Crystal record: Cu2TiPd (P4/mmm)

This crystal was built from CuZr (Pm-3m) by replacing 50% of the Zr by Pd in an ordered pattern, then replacing Zr by Ti.

Structure relaxed by PBEsol in the program GPAW. Also run on that structure: revTPSS (VASP) and PBE (VASP).

Computing times, on virtual CPUs of a shared server
Method | k-points | One run
PBEsol (GPAW) | 9×9×12 | 2.3 min on 4 CPUs
PBE (VASP) | 9×9×12 | not given
revTPSS (VASP) | 9×9×12 | not given
One run is the wall time to compute the 4-atom cell from scratch, at fixed geometry with those k-points, plus any analysis of its bands, orbitals and charges, which differs between methods.

The cell's proportions changed by 31% as it relaxed. The density of states is a broadened average over interpolated bands, and can be 20% or more from the value at the Fermi level itself. The Fermi velocity is from interpolated bands, which at times puts it 10 to 20% too low. Bulk Cu2TiPd was computed with parallel spins. At its relaxed geometry under PBEsol, the lower of two antiparallel starts ends within 15 meV per magnetic atom, so the true order is left open.

Property | PBEsol | revTPSS | PBE
Formation energy (eV/atom) | −0.126 | n/a | n/a
Spin moment per atom (μB) | 0.28 | 0.33 | 0.34
Volume per atom (Å³) | 13.46 | n/a | n/a
Density of states at E_F (states/eV per atom) | 1.45 | 1.24 | 1.35
Mean Fermi velocity (10⁵ m/s) | 1.8 | 2.1 | 1.9

It has no band gap in PBEsol, and the states at the Fermi level are mainly Ti d and Cu d. Local-orbital LDA in the program SIESTA disagrees on the spin moment per atom, giving 0.06 μB. The machine-learned potential SevenNet-0 has no result, as it relaxes the parent to another structure. The force field EAM has no result, as it relaxes the crystal to another structure.

Tetragonal, P4/mmm (No. 123), with a = 3.737 Å, c = 3.854 Å
Cu 2f (0, 1/2, 0)
Pd 1b (0, 0, 1/2)
Ti 1d (1/2, 1/2, 1/2)